Relaxed structures: Rb2CuBr3

In Rb2CuBr3, one Br atom in 24 (site 1 of 3) was replaced by S or Cl. All runs used one cell of 48 atoms, in which the atoms and the lattice relaxed.

S substituting for Br (site 1 of 3) in Rb2CuBr3 (Pnma), 1 in 24, spin-polarized, relaxed in r2SCAN:
48
Lattice="-0.0094 -8.8645 -0.0298 13.1319 0.0138 -0.007 -0.0024 4.4775 13.6691" pbc="T T T"
Rb 8.835 -3.359 0.23
Rb 8.861 -7.826 0.286
Br 1.798 -7.749 0.666
Br 1.827 -3.287 0.665
Br 5.728 -7.737 1.841
Br 5.735 -3.317 1.877
Rb 13.002 -5.468 2.323
Rb 12.937 -1.107 2.37
Cu 3.374 -7.749 2.542
Cu 3.386 -3.298 2.561
Br 9.537 -1.319 2.86
Br 9.591 -5.522 2.962
Br 2.987 -5.528 3.759
Br 2.994 -1.091 3.782
Cu 9.928 -3.323 4.168
Rb 6.396 -5.55 4.428
Rb 6.497 -1.052 4.435
Cu 9.788 -7.249 4.663
Br 12.189 1.194 4.84
Br 12.286 -3.336 4.952
Br 8.399 -3.352 6.099
S 8.375 1.182 6.161
Rb 2.295 -3.3 6.46
Rb 2.285 1.141 6.465
Rb 10.771 -1.055 7.092
Rb 10.835 -5.463 7.291
Br 4.735 -5.513 7.488
Br 4.738 -1.079 7.494
Br 0.846 -5.523 8.695
Br 0.823 -1.079 8.673
Rb 6.764 1.131 9.13
Rb 6.724 -3.297 9.161
Cu 3.204 -5.514 9.395
Cu 3.18 -1.07 9.379
Br 10.137 -3.275 9.848
Br 10.145 1.115 9.863
Br 3.576 -3.294 10.594
Br 3.596 1.129 10.609
Cu 9.752 -1.081 11.063
Cu 9.761 3.342 11.065
Rb 0.18 -3.297 11.23
Rb 0.189 1.102 11.248
Br 7.388 -1.108 11.729
Br 7.401 3.347 11.716
Br 11.319 -1.097 12.946
Br 11.354 3.341 12.906
Rb 4.271 -1.052 13.307
Rb 4.287 3.381 13.318

S substituting for Br (site 1 of 3) in Rb2CuBr3 (Pnma), 1 in 24, spin-polarized, relaxed in PBEsol:
48
Lattice="-0.0082 -8.7232 -0.0277 12.9894 0.0119 -0.0131 -0.0093 4.4035 13.5044" pbc="T T T"
Rb 8.742 -3.299 0.229
Rb 8.764 -7.701 0.275
Br 1.787 -7.626 0.652
Br 1.812 -3.234 0.656
Br 5.667 -7.613 1.813
Br 5.678 -3.263 1.861
Rb 12.87 -5.385 2.301
Rb 12.804 -1.092 2.343
Cu 3.339 -7.629 2.518
Cu 3.354 -3.245 2.53
Br 9.449 -1.289 2.833
Br 9.5 -5.432 2.918
Br 2.973 -5.443 3.704
Br 2.978 -1.071 3.725
Cu 9.821 -3.29 4.106
Rb 6.355 -5.473 4.379
Rb 6.452 -1.021 4.388
Cu 9.687 -7.157 4.598
Br 12.066 1.168 4.769
Br 12.151 -3.284 4.889
Br 8.313 -3.297 6.023
S 8.276 1.163 6.11
Rb 2.258 -3.249 6.386
Rb 2.252 1.12 6.391
Rb 10.636 -1.028 6.98
Rb 10.698 -5.387 7.187
Br 4.667 -5.425 7.394
Br 4.666 -1.067 7.399
Br 0.827 -5.438 8.591
Br 0.805 -1.063 8.571
Rb 6.638 -3.247 9.046
Rb 6.682 1.111 9.004
Cu 3.156 -5.425 9.283
Cu 3.135 -1.059 9.277
Br 10.01 -3.232 9.734
Br 10.016 1.099 9.751
Br 3.52 -3.241 10.459
Br 3.54 1.107 10.471
Cu 9.638 -1.067 10.931
Cu 9.651 3.285 10.917
Rb 0.163 -3.249 11.089
Rb 0.173 1.084 11.108
Br 7.301 -1.091 11.581
Br 7.313 3.291 11.571
Br 11.189 -1.084 12.788
Br 11.219 3.285 12.752
Rb 4.221 -1.035 13.155
Rb 4.239 3.323 13.162

Cl substituting for Br (site 1 of 3) in Rb2CuBr3 (Pnma), 1 in 24, relaxed in r2SCAN:
48
Lattice="0 -8.797 0 13.1377 0 -0.0121 -0.0125 4.3985 13.6148" pbc="T T T"
Rb 8.862 -7.697 0.322
Rb 8.859 -3.299 0.34
Br 1.811 -7.697 0.691
Br 1.815 -3.299 0.7
Br 5.735 -7.697 1.869
Br 5.745 -3.299 1.913
Rb 12.963 -5.497 2.38
Rb 12.963 -1.1 2.38
Cu 3.378 -7.697 2.577
Cu 3.385 -3.299 2.582
Br 9.544 -5.502 3.021
Br 9.544 -1.095 3.021
Br 2.991 -5.503 3.794
Br 2.991 -1.095 3.794
Cu 9.924 -3.299 4.222
Cu 9.897 1.1 4.277
Rb 6.422 -5.548 4.451
Rb 6.422 -1.05 4.451
Br 12.278 -3.299 4.931
Br 12.275 1.1 4.918
Br 8.355 -3.299 6.114
Cl 8.42 1.1 6.05
Rb 2.283 -3.299 6.463
Rb 2.275 1.1 6.464
Rb 10.791 -5.523 7.116
Rb 10.791 -1.075 7.116
Br 4.751 -5.499 7.495
Br 4.751 -1.099 7.495
Br 0.825 -5.499 8.679
Br 0.825 -1.098 8.679
Rb 6.778 1.1 9.109
Rb 6.722 -3.299 9.199
Cu 3.179 -5.502 9.382
Cu 3.179 -1.096 9.382
Br 10.141 -3.299 9.804
Br 10.154 1.1 9.799
Br 3.57 -3.299 10.595
Br 3.598 1.1 10.587
Cu 9.754 -1.102 11.023
Cu 9.754 3.301 11.023
Rb 0.16 -3.299 11.225
Rb 0.177 1.1 11.228
Br 7.398 -1.082 11.714
Br 7.398 3.282 11.714
Br 11.316 -1.095 12.91
Br 11.316 3.294 12.91
Rb 4.271 -1.092 13.279
Rb 4.271 3.291 13.279

Cl substituting for Br (site 1 of 3) in Rb2CuBr3 (Pnma), 1 in 24, relaxed in PBEsol:
48
Lattice="0 -8.6575 0 12.9848 0 -0.013 -0.0135 4.3288 13.4542" pbc="T T T"
Rb 8.761 -7.575 0.312
Rb 8.759 -3.247 0.331
Br 1.793 -7.575 0.68
Br 1.797 -3.247 0.688
Br 5.67 -7.575 1.847
Br 5.679 -3.247 1.887
Rb 12.82 -5.41 2.357
Rb 12.82 -1.083 2.357
Cu 3.34 -7.575 2.548
Cu 3.347 -3.247 2.553
Br 9.442 -5.415 2.986
Br 9.442 -1.079 2.986
Br 2.966 -5.415 3.746
Br 2.966 -1.078 3.746
Cu 9.809 -3.247 4.17
Cu 9.782 1.082 4.219
Rb 6.356 -5.457 4.392
Rb 6.356 -1.036 4.392
Br 12.135 -3.247 4.875
Br 12.132 1.082 4.859
Br 8.261 -3.247 6.045
Cl 8.326 1.082 5.975
Rb 2.256 -3.247 6.391
Rb 2.25 1.082 6.392
Rb 10.662 -5.436 7.027
Rb 10.662 -1.057 7.027
Br 4.691 -5.411 7.403
Br 4.691 -1.082 7.403
Br 0.813 -5.412 8.575
Br 0.813 -1.081 8.575
Rb 6.689 1.082 9.01
Rb 6.634 -3.247 9.097
Cu 3.14 -5.414 9.273
Cu 3.14 -1.079 9.273
Br 10.012 -3.247 9.691
Br 10.027 1.082 9.689
Br 3.518 -3.247 10.467
Br 3.547 1.082 10.459
Cu 9.637 -1.084 10.89
Cu 9.637 3.249 10.89
Rb 0.149 -3.247 11.086
Rb 0.168 1.082 11.09
Br 7.309 -1.064 11.577
Br 7.309 3.229 11.577
Br 11.181 -1.078 12.759
Br 11.181 3.242 12.759
Rb 4.218 -1.075 13.127
Rb 4.218 3.239 13.127
